Relaxed structures from a DFT study of 2H-MoSe2 (P63/mmc) with As on 1.56% of the Se sites (5.0×10²⁰ cm⁻³); bulk layered crystal, periodic array of neutral dopants, at the undoped r2SCAN+rVV10 lattice

They can include metastable forms, forms that only their symmetry keeps from distorting, and reference structures, such as a clean host or a free molecule. Many lattices were held, and may come from another functional.

A doped cell (1 As, 32 Mo and 63 Se atoms), relaxed in r2SCAN+rVV10 on the undoped crystal's lattice:
96
Lattice="0 0 -13.0926 6.6107 -11.45 0 -13.2214 0 0" pbc="T T T"
Se -4.959 -10.496 -11.475
Se -1.654 -10.495 -11.476
Se 1.654 -10.495 -11.476
Se 4.959 -10.496 -11.475
Se -6.611 -7.634 -11.475
Se -3.307 -7.634 -11.475
Se 0 -7.634 -11.476
Se 3.307 -7.634 -11.475
Se -8.263 -4.772 -11.476
Se -4.958 -4.772 -11.476
Se -1.653 -4.771 -11.476
Se 1.653 -4.771 -11.476
Se -9.917 -1.908 -11.476
Se -6.611 -1.908 -11.476
Se -3.304 -1.908 -11.476
Se 0 -1.907 -11.475
Mo -6.611 -9.542 -9.812
Mo -3.306 -9.542 -9.813
Mo 0 -9.542 -9.816
Mo 3.306 -9.542 -9.813
Mo -8.262 -6.68 -9.813
Mo -4.959 -6.68 -9.813
Mo -1.653 -6.679 -9.815
Mo 1.653 -6.679 -9.815
Mo -9.916 -3.816 -9.816
Mo -6.611 -3.817 -9.816
Mo -3.306 -3.816 -9.816
Mo 0 -3.816 -9.815
Mo -11.569 -0.953 -9.813
Mo -8.263 -0.954 -9.816
Mo -4.958 -0.954 -9.816
Mo -1.653 -0.953 -9.813
Se -4.961 -10.494 -8.151
Se -1.653 -10.496 -8.155
Se 1.653 -10.496 -8.155
Se 4.961 -10.494 -8.151
Se -6.611 -7.636 -8.151
Se -3.305 -7.633 -8.155
Se 0 -7.634 -8.156
Se 3.305 -7.633 -8.155
Se -8.263 -4.77 -8.155
Se -4.958 -4.77 -8.155
Se -1.653 -4.771 -8.156
Se 1.653 -4.771 -8.156
Se -9.915 -1.908 -8.155
Se -6.611 -1.908 -8.156
Se -3.306 -1.908 -8.155
Se 0 -1.909 -8.155
As -6.611 -9.542 -4.957
Se -3.316 -9.54 -4.935
Se 0 -9.54 -4.936
Se 3.316 -9.54 -4.935
Se -8.259 -6.689 -4.935
Se -4.962 -6.689 -4.935
Se -1.649 -6.677 -4.94
Se 1.649 -6.677 -4.94
Se -9.917 -3.817 -4.936
Se -6.611 -3.82 -4.933
Se -3.304 -3.817 -4.936
Se 0 -3.82 -4.94
Se -8.266 -0.953 -4.933
Se -4.955 -0.953 -4.933
Se -11.575 -0.946 -4.935
Se -1.646 -0.946 -4.935
Mo -4.965 -10.492 -3.274
Mo -1.653 -10.493 -3.278
Mo 1.653 -10.493 -3.278
Mo 4.965 -10.492 -3.274
Mo -6.611 -7.641 -3.274
Mo -3.297 -7.629 -3.283
Mo 0 -7.631 -3.28
Mo 3.297 -7.629 -3.283
Mo -8.266 -4.773 -3.278
Mo -4.955 -4.773 -3.278
Mo -1.65 -4.772 -3.28
Mo 1.65 -4.772 -3.28
Mo -9.919 -1.91 -3.278
Mo -6.611 -1.908 -3.277
Mo -3.302 -1.91 -3.278
Mo 0 -1.918 -3.283
Se -6.611 -9.542 -1.616
Se -3.302 -9.533 -1.62
Se 0 -9.539 -1.621
Se 3.302 -9.533 -1.62
Se -8.272 -6.681 -1.62
Se -4.949 -6.681 -1.62
Se -1.651 -6.678 -1.62
Se 1.651 -6.678 -1.62
Se -9.919 -3.818 -1.621
Se -6.611 -3.819 -1.621
Se -3.303 -3.818 -1.621
Se 0 -3.819 -1.62
Se -11.575 -0.961 -1.62
Se -8.266 -0.953 -1.621
Se -4.956 -0.953 -1.621
Se -1.647 -0.961 -1.62
